Computed properties of Nb3VPt4Si4 (Pm)

This crystal was modelled from NbPtSi (Pnma) by replacing 25% of the Nb by Ta in an ordered pattern, then replacing Ta by V.

How was it computed?
VASP relaxed the cell in r2SCAN, with PBE PAW potentials (Si, V_sv, Nb_sv, Pt), a 500 eV cutoff, Gaussian smearing of 0.1 eV. A copy was also relaxed with PBEsol (GPAW) and the machine-learned potential PET-OMat-S.

Computing times, on virtual CPUs of a shared Intel Xeon server
Method | k-points | One run
r2SCAN (VASP) | 5×8×4 | not given
r2SCAN (GPAW) | 5×8×4 | 11 min on 8 CPUs
PBEsol (GPAW) | 5×8×4 | 4.7 min on 8 CPUs
MS0 (VASP) | 5×8×4 | not given
PET-OMat-S | n/a | under 1 s on 1 CPU
One run is the wall time to compute the 12-atom cell from scratch, at fixed geometry with those k-points, plus any analysis of its bands, orbitals and charges, which differs between methods.

r2SCAN tends to overstate a metal's moments. The spins were started parallel, and another order may lie lower.

What does the calculation predict?
Method | Formation energy (eV/atom) | Spin moment per atom (μB) | Volume per atom (Å³) | Bulk modulus (GPa)
r2SCAN | −0.828 | 0.16 | 15.00 | n/a
PBEsol | −0.801 | 0.06 | 14.75 | n/a
PET-OMat-S | −0.775 | n/a | 15.13 | 208

It has no band gap in r2SCAN, and the states at the Fermi level are mainly Nb d and Pt d.

What is known of its stability?
At 0 K, PET-OMat-S finds no imaginary vibration in a supercell of 48 atoms.

Where are the atoms?
data_Nb3VPt4Si4
_symmetry_space_group_name_H-M 'Pm'
_symmetry_Int_Tables_number 6
_cell_length_a 6.365
_cell_length_b 3.844
_cell_length_c 7.355
_cell_angle_alpha 90
_cell_angle_beta 90.17
_cell_angle_gamma 90
loop_
_atom_site_label
_atom_site_fract_x
_atom_site_fract_y
_atom_site_fract_z
Si1 0.7603 0 0.3796
Si2 0.2449 0.5 0.6203
Si3 0.7327 0.5 0.8723
Si4 0.2642 0 0.1273
V1 0.5349 0 0.675
Nb1 0.4709 0.5 0.3265
Nb2 0.9728 0.5 0.1662
Nb3 0.0244 0 0.8342
Pt1 0.6476 0 0.0642
Pt2 0.3533 0.5 0.9286
Pt3 0.8457 0.5 0.5651
Pt4 0.1484 0 0.4408